Relaxed structures: PbMoF6

The crystal structure of PbMoF6 was changed from R-3m to Fm-3m, P312 or I4/m. The composition was held, and the atoms and the lattice relaxed within each structure's symmetry.

PbMoF6 (R-3m), spin-polarized, unstable to distortion according to a learned potential, relaxed in LDA (SIESTA):
{"group": "R-3m", "cell": {"a": 7.148, "c": 7.073}, "sites": [["F", "18h", 0.0901, 0.545, 0.3398], ["Mo", "3b", 0, 0, 0.5], ["Pb", "3a", 0, 0, 0]]}

PbMoF6 (Fm-3m), spin-polarized, relaxed in PBEsol (VASP):
{"group": "Fm-3m", "cell": {"a": 8.776}, "sites": [["F", "24e", 0, 0, 0.277], ["Mo", "4b", 0, 0, 0.5], ["Pb", "4a", 0, 0, 0]]}

PbMoF6 (Fm-3m), spin-polarized, relaxed in LDA (SIESTA):
{"group": "Fm-3m", "cell": {"a": 8.693}, "sites": [["F", "24e", 0, 0, 0.2767], ["Mo", "4b", 0, 0, 0.5], ["Pb", "4a", 0, 0, 0]]}

PbMoF6 (P312), spin-polarized, relaxed in PBEsol (VASP):
{"group": "P312", "cell": {"a": 5.434, "c": 5.319}, "sites": [["F", "6l", 0.0437, 0.3777, 0.2804], ["Mo", "1d", "1/3", "2/3", 0.5], ["Pb", "1a", 0, 0, 0]]}

PbMoF6 (P312), spin-polarized, relaxed in LDA (SIESTA):
{"group": "P312", "cell": {"a": 5.1, "c": 5.423}, "sites": [["F", "6l", 0.0181, 0.3753, 0.2835], ["Mo", "1d", "1/3", "2/3", 0.5], ["Pb", "1a", 0, 0, 0]]}

PbMoF6 (I4/m), spin-polarized, relaxed in r2SCAN (VASP):
{"group": "I4/m", "cell": {"a": 6.059, "c": 8.829}, "sites": [["F", "4e", 0, 0, 0.2799], ["F", "8h", 0.1602, 0.7161, 0.5], ["Mo", "2b", 0, 0, 0.5], ["Pb", "2a", 0, 0, 0]]}

PbMoF6 (I4/m), spin-polarized, relaxed in PBEsol (VASP):
{"group": "I4/m", "cell": {"a": 6.051, "c": 8.776}, "sites": [["F", "4e", 0, 0, 0.2772], ["F", "8h", 0.1626, 0.7202, 0.5], ["Mo", "2b", 0, 0, 0.5], ["Pb", "2a", 0, 0, 0]]}

PbMoF6 (I4/m), spin-polarized, relaxed in LDA (SIESTA):
{"group": "I4/m", "cell": {"a": 5.817, "c": 8.696}, "sites": [["F", "4e", 0, 0, 0.2768], ["F", "8h", 0.1308, 0.6926, 0.5], ["Mo", "2b", 0, 0, 0.5], ["Pb", "2a", 0, 0, 0]]}
